Trigonal SnGe4S2Se3 from first principles

The starting structure is that of GeSe (Fm-3m), with 2/5 of the Se replaced by S and 1/5 of the Ge replaced by Sn in one ordered arrangement.

The geometry is from LDA (VASP, 500 eV cutoff) under symmetry constraints. Values from the machine-learned potential PET-OMat-S and r2SCAN+rVV10 (VASP) follow a separate relaxation.

Computing times, on virtual CPUs of a shared server
Method | k-points | One run
LDA (VASP) | 8×8×8 | 3.8 min on 2 CPUs
r2SCAN+rVV10 (VASP) | 8×8×8 | 6.8 min on 12 CPUs
PET-OMat-S | n/a | under 1 s on 1 CPU
One run is the wall time to compute the 10-atom cell from scratch, at fixed geometry with those k-points, plus any analysis of its bands, orbitals and charges, which differs between methods.

The formation energy's elemental references include the S8 molecule.

Property | Method and value
Band gap (eV) | r2SCAN+rVV10 gives 0.41
Formation energy (eV/atom) | LDA gives −0.310, PET-OMat-S gives −0.259, r2SCAN+rVV10 gives −0.256
Volume per atom (Å³) | LDA gives 21.20, PET-OMat-S gives 23.71, r2SCAN+rVV10 gives 22.76
Bulk modulus (GPa) | PET-OMat-S gives 34
Shear modulus (GPa) | PET-OMat-S gives 20
Debye temperature from elasticity (K) | PET-OMat-S gives 229
Highest TO phonon at Γ (cm⁻¹) | PET-OMat-S gives 261

The polar vibrations of monochalcogenides of Ge, Sn or Pb are sensitive to the pseudopotential, the basis and, with a narrow gap or none, the k-mesh. Under one functional, two programs can differ on them by tens of cm⁻¹, and even on whether the cell is stable, so a difference between methods needn't come from the functional. At 0 K, local-orbital PBE in the program CP2K finds no imaginary vibration at the zone centre.

The crystal is trigonal (R3m). Its primitive cell in fractional coordinates:
a, b, c = 3.882, 3.882, 16.391 Å; α, β, γ = 90°, 96.8°, 120°
S 0.3972 0.6986 0.0959
S 0.0077 0.5039 0.5116
Ge 0.9939 0.997 0.9909
Ge 0.6046 0.8023 0.4068
Ge 0.3935 0.1968 0.5903
Ge 0.1937 0.5968 0.7905
Se 0.2124 0.1062 0.3187
Se 0.8016 0.9008 0.7023
Se 0.6019 0.3009 0.9028
Sn 0.7935 0.3967 0.1902

Sn has 3 S at 2.71 and 3 Se at 3.06 Å.